Computed properties of InNbBr5 (Imma)

This crystal was built from InNbF5 (Imma) by replacing F by Br.

Structure relaxed by PBEsol in the program VASP. Also run on that structure: SCAN+rVV10 (VASP). Relaxed separately: the machine-learned potential PET-MAD-S 1.6 and r2SCAN (VASP).

Computing times, on virtual CPUs of a shared Intel Xeon server
Method | k-points | One run
PBEsol (VASP) | 5×5×5 | not given
r2SCAN (VASP) | 5×5×5 | not given
SCAN+rVV10 (VASP) | 5×5×5 | not given
PET-MAD-S 1.6 | n/a | under 1 s on 1 CPU
PBEsol+DMFT (w2dynamics) | 6×6×6 | 19 min on 8 CPUs
One run is the wall time to compute the 14-atom cell from scratch, at fixed geometry with those k-points, plus any analysis of its bands, orbitals and charges, which differs between methods. DMFT's k-points and times are for primitive cells, which can have fewer atoms, and one run covers its bands and all the iterations of its loop.

The cell's proportions changed by 33% as it relaxed. A machine-learned potential finds that this structure, once disturbed, distorts and gains at least 38 meV per atom. The formation energy's elemental references include the Br2 molecule. SCAN+rVV10 is the meta-GGA SCAN with nonlocal correlation for dispersion forces. The density of states is a broadened average over interpolated bands, and can be 20% or more from the value at the Fermi level itself.

The crystal is orthorhombic (Imma). Its primitive cell in POSCAR format:
InNbBr5
1.0
-4.9062 4.3988 5.9532
4.9062 -4.3988 5.9532
4.9062 4.3988 -5.9532
Br Nb In
10 2 2
Direct
0.427 0.177 0.25
0.573 0.823 0.75
0.2071 0.5 0.2071
0.7929 0.5 0.7929
0.7929 0 0.2929
0.2071 0 0.7071
0.7006 0.6309 0.4302
0.2994 0.3691 0.5698
0.7006 0.2704 0.0698
0.2994 0.7296 0.9302
0.5 0.5 0.5
0.5 0 0
0.9315 0.6815 0.25
0.0685 0.3185 0.75

Property | Method and value
Formation energy (eV/atom) | PBEsol gives −0.865, PET-MAD-S 1.6 gives −0.987
Volume per atom (Å³) | PBEsol gives 36.71, PET-MAD-S 1.6 gives 38.05, r2SCAN gives 38.65
Density of states within 0.4 eV of E_F (states/eV per atom) | PBEsol gives 0.83, r2SCAN gives 0.78, SCAN+rVV10 gives 0.74

It has no band gap in PBEsol, and the states at the Fermi level are mainly Nb d. Dynamical mean-field theory (PBEsol+DMFT in w2dynamics; U = 3.1 eV and J = 0.48 eV on Nb d; a static U of 3 eV on Br p) describes the paramagnet at 600 K. Such results depend on U and J, and some true Mott insulators stay metals. The paramagnet is a metal whose quasiparticles are damped, so its mass enhancement is rough. It has a mass enhancement of 1.8 and unscreened d moments of up to 0.9 μB.

At 0 K, PET-MAD-S 1.6 finds it unstable, with imaginary vibration at the zone centre (down to 29i cm⁻¹).